Relaxed structures: Y6MnSn2

The outermost plane of Sn on both faces of a (10-10) film of Y6MnSn2 was replaced by Ge, Pb or Bi. The film has 18 atoms in its cell. They relaxed, at the in-plane lattice that an earlier step gave it.

A (10-10) film of Y6MnSn2, about 14 Å thick (on the ordered crystal's own axes), spin-polarized, relaxed in PBEsol:
18
Lattice="8.0583 0 0 0 4.2779 0 0 0 25.6272" pbc="T T F"
Y 2.12 0 6.761
Sn 8.057 2.139 7.093
Y 5.024 2.139 7.543
Mn 4.031 0 9.248
Y 2.137 2.139 9.345
Y 7.342 0 9.358
Y 5.057 2.139 10.939
Sn 0.051 2.139 11.688
Y 2.443 0 12.176
Y 6.472 0 13.451
Sn 4.08 2.139 13.939
Y 1.028 2.139 14.688
Y 3.313 0 16.269
Y 6.166 2.139 16.282
Mn 0.002 0 16.379
Y 0.995 2.139 18.084
Sn 4.028 2.139 18.534
Y 6.15 0 18.866

A (10-10) film of Y6MnSn2, about 14 Å thick (on the ordered crystal's own axes), with Ge for the outermost Sn, spin-polarized, relaxed in PBEsol:
18
Lattice="8.0583 0 0 0 4.2779 0 0 0 25.1068" pbc="T T F"
Y 1.864 0 6.553
Ge 0.017 2.139 7.115
Y 5.108 2.139 7.239
Mn 4.054 0 8.942
Y 7.364 0 9.099
Y 2.158 2.139 9.093
Y 5.086 2.139 10.654
Sn 0.079 2.139 11.452
Y 2.474 0 11.912
Y 6.503 0 13.195
Sn 4.108 2.139 13.655
Y 1.057 2.139 14.453
Y 3.335 0 16.008
Y 6.187 2.139 16.014
Mn 0.025 0 16.165
Y 1.078 2.139 17.867
Ge 4.046 2.139 17.992
Y 5.894 0 18.553

A (10-10) film of Y6MnSn2, about 14 Å thick (on the ordered crystal's own axes), with Pb for the outermost Sn, spin-polarized, relaxed in PBEsol:
18
Lattice="8.0583 0 0 0 4.2779 0 0 0 25.1068" pbc="T T F"
Y 2.189 0 6.483
Pb 8.045 2.139 6.713
Y 5.026 2.139 7.3
Mn 4.028 0 8.993
Y 7.331 0 9.116
Y 2.131 2.139 9.075
Y 5.041 2.139 10.686
Sn 0.04 2.139 11.42
Y 2.43 0 11.915
Y 6.459 0 13.192
Sn 4.069 2.139 13.687
Y 1.012 2.139 14.421
Y 3.302 0 15.99
Y 6.161 2.139 16.032
Mn 8.057 0 16.113
Y 0.997 2.139 17.807
Pb 4.016 2.139 18.394
Y 6.218 0 18.624
